Crystal record: Mn3CP (Cmcm)

Mn3CP was derived from V3CP (Cmcm) by replacing V by Mn.

Method
VASP relaxed the cell in r2SCAN, with PBE PAW potentials (C, P, Mn_pv), a 520 eV cutoff, Gaussian smearing of 0.1 eV. A copy was also relaxed with PBEsol (GPAW) and the machine-learned potential SevenNet-l3i5.

Computing times, on virtual CPUs of a shared Intel Xeon server
Method | k-points | One run
r2SCAN (VASP) | 12×12×5 | not given
PBEsol (GPAW) | 12×12×5 | 9.1 min on 8 CPUs
SevenNet-l3i5 | n/a | 2.1 s on 1 CPU
PBEsol+DMFT (w2dynamics) | 12×12×6 | not given
One run is the wall time to compute the 10-atom cell from scratch, at fixed geometry with those k-points, plus any analysis of its bands, orbitals and charges, which differs between methods. DMFT's k-points and times are for primitive cells, which can have fewer atoms, and one run covers its bands and all the iterations of its loop.

r2SCAN tends to overstate a metal's moments. The formation energy's elemental references include diamond-cubic C, antiferromagnetic fcc Mn and orthorhombic P. The density of states is a broadened average over interpolated bands, and can be 20% or more from the value at the Fermi level itself. The spins were started parallel, and another order may lie lower.

Properties
Property | r2SCAN | PBEsol | SevenNet-l3i5
Formation energy (eV/atom) | −0.325 | −0.337 | −0.346
Spin moment per atom (μB) | 1.46 | 1.10 | n/a
Volume per atom (Å³) | 10.75 | 10.15 | 10.24
Bulk modulus (GPa) | n/a | n/a | 207
Density of states at E_F (states/eV per atom) | 0.44 | 0.57 | n/a

It has no band gap in r2SCAN, and the states at the Fermi level are mainly Mn d. Dynamical mean-field theory (PBEsol+DMFT in w2dynamics; U = 6 eV and J = 0.76 eV on Mn d; a static U of 2 eV on P p) describes the paramagnet at 600 K. Such results depend on U and J, and some true Mott insulators stay metals. The paramagnet is a bad metal, in which d electrons of Mn scatter too strongly to form quasiparticles, so it has no mass enhancement. It has unscreened d moments of up to 1.9 μB.

Stability
At 0 K, SevenNet-l3i5 finds no imaginary vibration in a supercell of 80 atoms.

Structure
The crystal is orthorhombic (Cmcm). Its primitive cell in POSCAR format:
Mn3CP
1.0
4.2134 2.947 0
-5.1412 -0.0752 0
0 0 7.2473
C P Mn
2 2 6
Direct
0 0 0
0 0 0.5
0.2599 0.7401 0.25
0.7401 0.2599 0.75
0.9376 0.0624 0.25
0.0624 0.9376 0.75
0.6357 0.3643 0.0549
0.3643 0.6357 0.9451
0.3643 0.6357 0.5549
0.6357 0.3643 0.4451